Relaxed structures: Ba4GeTeI2

In Ba4GeTeI2, a fraction x of the I atoms was replaced by Br. Every composition used one cell of 8 atoms with 2 of these sites, and the atoms and the lattice relaxed.

Ba4GeTeI2 (P2/m), relaxed in PBEsol (VASP):
{"group": "P2/m", "cell": {"a": 8.534, "b": 4.875, "c": 8.581, "beta": 109.07}, "sites": [["Ba", "2m", 0.2418, 0, 0.782], ["Ba", "2n", 0.2246, 0.5, 0.2157], ["Ge", "1a", 0, 0, 0], ["I", "1f", 0, 0.5, 0.5], ["I", "1g", 0.5, 0, 0.5], ["Te", "1e", 0.5, 0.5, 0]]}

Ba4GeTeI2 (P2/m), relaxed in SG4 (VASP):
{"group": "P2/m", "cell": {"a": 8.532, "b": 4.877, "c": 8.599, "beta": 109.03}, "sites": [["Ba", "2m", 0.2421, 0, 0.7825], ["Ba", "2n", 0.2243, 0.5, 0.2152], ["Ge", "1a", 0, 0, 0], ["I", "1f", 0, 0.5, 0.5], ["I", "1g", 0.5, 0, 0.5], ["Te", "1e", 0.5, 0.5, 0]]}

Ba4GeTeIBr (P2/m), relaxed in PBEsol (VASP):
{"group": "P2/m", "cell": {"a": 8.3, "b": 4.846, "c": 8.521, "beta": 109.33}, "sites": [["Ba", "2m", 0.2284, 0, 0.7643], ["Ba", "2n", 0.2228, 0.5, 0.2225], ["Br", "1e", 0.5, 0.5, 0], ["Ge", "1a", 0, 0, 0], ["I", "1g", 0.5, 0, 0.5], ["Te", "1f", 0, 0.5, 0.5]]}

Ba4GeTeIBr (P2/m), relaxed in SG4 (VASP):
{"group": "P2/m", "cell": {"a": 8.327, "b": 4.845, "c": 8.521, "beta": 109.29}, "sites": [["Ba", "2m", 0.2276, 0, 0.7639], ["Ba", "2n", 0.2222, 0.5, 0.2225], ["Br", "1e", 0.5, 0.5, 0], ["Ge", "1a", 0, 0, 0], ["I", "1g", 0.5, 0, 0.5], ["Te", "1f", 0, 0.5, 0.5]]}

Ba4GeTeBr2 (P2/m), relaxed in PBEsol (VASP):
{"group": "P2/m", "cell": {"a": 8.133, "b": 4.807, "c": 8.455, "beta": 109.94}, "sites": [["Ba", "2m", 0.2349, 0, 0.7635], ["Ba", "2n", 0.2321, 0.5, 0.2311], ["Br", "1e", 0.5, 0.5, 0], ["Br", "1g", 0.5, 0, 0.5], ["Ge", "1a", 0, 0, 0], ["Te", "1f", 0, 0.5, 0.5]]}

Ba4GeTeBr2 (P2/m), relaxed in SG4 (VASP):
{"group": "P2/m", "cell": {"a": 8.168, "b": 4.82, "c": 8.452, "beta": 109.87}, "sites": [["Ba", "2m", 0.2332, 0, 0.7632], ["Ba", "2n", 0.2302, 0.5, 0.2298], ["Br", "1e", 0.5, 0.5, 0], ["Br", "1g", 0.5, 0, 0.5], ["Ge", "1a", 0, 0, 0], ["Te", "1f", 0, 0.5, 0.5]]}
